Relaxed structures: AgAuCuSn

Films of AgAuCuSn were cut with (001), (010) or (100) faces. Each has the bulk's composition, and bare surfaces. Indices refer to the conventional cell of the ordered crystal (P21/m). The in-plane lattice was held at the bulk's, and all atoms relaxed.

AgAuCuSn (P21/m), relaxed in PBEsol:
{"group": "P2_1/m", "cell": {"a": 5.679, "b": 4.538, "c": 5.861, "beta": 115.65}, "sites": [["Ag", "2e", 0.3015, 0.25, 0.1325], ["Au", "2e", 0.1567, 0.75, 0.8008], ["Cu", "2e", 0.1498, 0.75, 0.3062], ["Sn", "2e", 0.3448, 0.25, 0.6457]]}

The (001) surface of AgAuCuSn (P21/m), 10.4 Å film, relaxed in r2SCAN:
16
Lattice="4.466 0 0 0 5.6723 0 0 0 21.849" pbc="T T F"
Sn 3.35 5.627 6.029
Cu 3.35 2.647 6.765
Au 1.117 4.112 6.93
Ag 1.117 1.309 7.394
Ag 3.35 4.393 8.791
Au 3.35 1.519 9.234
Cu 1.117 3.019 9.647
Sn 1.117 0.063 10.308
Sn 3.35 3.192 11.541
Cu 3.35 0.236 12.202
Au 1.117 1.736 12.615
Ag 1.117 4.534 13.058
Ag 3.35 1.946 14.455
Au 3.35 4.815 14.919
Cu 1.117 0.607 15.084
Sn 1.117 3.3 15.82

The (001) surface of AgAuCuSn (P21/m), 10.4 Å film, relaxed in PBEsol:
16
Lattice="4.5367 0 0 0 5.6783 0 0 0 21.849" pbc="T T F"
Sn 3.403 0.014 6.323
Cu 3.403 2.757 6.919
Au 1.134 4.2 7.187
Ag 1.134 1.425 7.444
Ag 3.403 4.358 8.994
Au 3.403 1.501 9.303
Cu 1.134 2.964 9.755
Sn 1.134 0.053 10.208
Sn 3.403 3.205 11.641
Cu 3.403 0.294 12.094
Au 1.134 1.757 12.546
Ag 1.134 4.578 12.855
Ag 3.403 1.833 14.405
Au 3.403 4.736 14.662
Cu 1.134 0.501 14.93
Sn 1.134 3.244 15.526

The (010) surface of AgAuCuSn (P21/m), 9.0 Å film, relaxed in r2SCAN:
16
Lattice="6.0837 0.2861 0 -2.5172 5.0858 0 0 0 19.7714" pbc="T T F"
Sn 2.978 1.825 6.379
Ag -0.192 1.594 6.552
Au -1.088 4.385 6.629
Cu 2.3 4.474 6.702
Sn 0.639 3.425 8.618
Cu 1.54 0.889 8.752
Au 4.254 0.99 8.788
Ag 3.602 3.822 8.974
Ag -0.036 1.55 10.798
Au -0.687 4.382 10.984
Cu 2.026 4.483 11.019
Sn 2.927 1.947 11.153
Cu 1.266 0.898 13.07
Au 4.654 0.987 13.143
Ag 3.758 3.778 13.219
Sn 0.588 3.547 13.392

The (010) surface of AgAuCuSn (P21/m), 9.0 Å film, relaxed in PBEsol:
16
Lattice="5.8594 0.124 0 -2.5591 5.0697 0 0 0 19.7714" pbc="T T F"
Sn 2.933 1.787 6.378
Ag -0.029 1.577 6.452
Au -1.122 4.272 6.552
Cu 1.901 4.372 6.625
Cu 1.46 0.827 8.732
Sn 0.406 3.343 8.674
Au 4.21 0.919 8.775
Ag 3.263 3.651 8.858
Ag 0.037 1.542 10.913
Au -0.91 4.274 10.997
Cu 1.84 4.366 11.04
Sn 2.895 1.851 11.098
Cu 1.399 0.821 13.146
Au 4.422 0.922 13.22
Ag 3.329 3.617 13.32
Sn 0.368 3.407 13.394

The (100) surface of AgAuCuSn (P21/m), 10.2 Å film, relaxed in r2SCAN:
16
Lattice="4.466 0 0 0 6.0804 0 0 0 21.6336" pbc="T T F"
Sn 1.117 5.914 6.344
Ag 1.117 3.021 6.858
Au 3.35 1.26 7.266
Cu 3.35 4.594 7.476
Cu 1.117 1.362 8.91
Au 1.117 4.709 9.089
Ag 3.35 2.908 9.576
Sn 3.35 6.031 10.1
Sn 1.117 2.27 11.533
Ag 1.117 5.393 12.057
Au 3.35 3.592 12.545
Cu 3.35 0.859 12.723
Cu 1.117 3.708 14.157
Au 1.117 0.96 14.368
Ag 3.35 5.28 14.776
Sn 3.35 2.387 15.29

The (100) surface of AgAuCuSn (P21/m), 10.2 Å film, relaxed in PBEsol:
16
Lattice="4.5367 0 0 0 5.8594 0 0 0 21.6336" pbc="T T F"
Sn 1.134 5.722 6.427
Ag 1.134 2.888 6.785
Au 3.403 1.268 7.324
Cu 3.403 4.323 7.481
Cu 1.134 1.364 8.944
Au 1.134 4.457 9.091
Ag 3.403 2.794 9.688
Sn 3.403 5.784 10.058
Sn 1.134 2.216 11.576
Ag 1.134 5.206 11.946
Au 3.403 3.542 12.543
Cu 3.403 0.776 12.689
Cu 1.134 3.676 14.152
Au 1.134 0.872 14.31
Ag 3.403 5.112 14.848
Sn 3.403 2.277 15.206
